Orthorhombic Sc12Ga2AlZn from first principles

This crystal was modelled from Zr6GaAl (P-6m2) by replacing Zr by Sc, then replacing 50% of the Al by Zn in an ordered pattern.

Method
We optimised the atoms and lattice with plane-wave r2SCAN in VASP, keeping the symmetry. For comparison we relaxed it with PBEsol (VASP) and the machine-learned potential PET-OMAD-S.

Computing times, on virtual CPUs of a shared Intel Xeon server
Method | k-points | One run
r2SCAN (VASP) | 6×6×6 | not given
r2SCAN (GPAW) | 6×6×6 | 3.5 h on 8 CPUs
PBEsol (VASP) | 6×6×6 | not given
PET-OMAD-S | n/a | under 1 s on 1 CPU
One run is the wall time to compute the 16-atom cell from scratch, at fixed geometry with those k-points, plus any analysis of its bands, orbitals and charges, which differs between methods.

The density of states is a broadened average over interpolated bands, and can be 20% or more from the value at the Fermi level itself.

Properties
Method | Formation energy (eV/atom) | Volume per atom (Å³) | Bulk modulus (GPa) | Density of states within 0.4 eV of E_F (states/eV per atom)
r2SCAN | −0.292 | 21.26 | n/a | 1.27
PBEsol | −0.278 | 20.46 | n/a | 1.34
PET-OMAD-S | −0.284 | 20.46 | 62 | n/a

It has no band gap in r2SCAN, and the states at the Fermi level are mainly Sc d.

Stability
At 0 K, PET-OMAD-S finds no imaginary vibration in a supercell of 32 atoms.

Structure
data_Sc12Ga2AlZn
_symmetry_space_group_name_H-M 'Imm2'
_symmetry_Int_Tables_number 44
_cell_length_a 6.267
_cell_length_b 9.995
_cell_length_c 10.863
_cell_angle_alpha 90
_cell_angle_beta 90
_cell_angle_gamma 90
loop_
_atom_site_label
_atom_site_fract_x
_atom_site_fract_y
_atom_site_fract_z
Zn1 0 0 0.3339
Al1 0 0.5 0.3331
Ga1 0 0.25 0.0001
Sc1 0.2417 0.2499 0.2526
Sc2 0 0.2506 0.4943
Sc3 0.242 0 0.0802
Sc4 0.2591 0 0.5809
Sc5 0.5 0 0.3401
Sc6 0 0 0.8383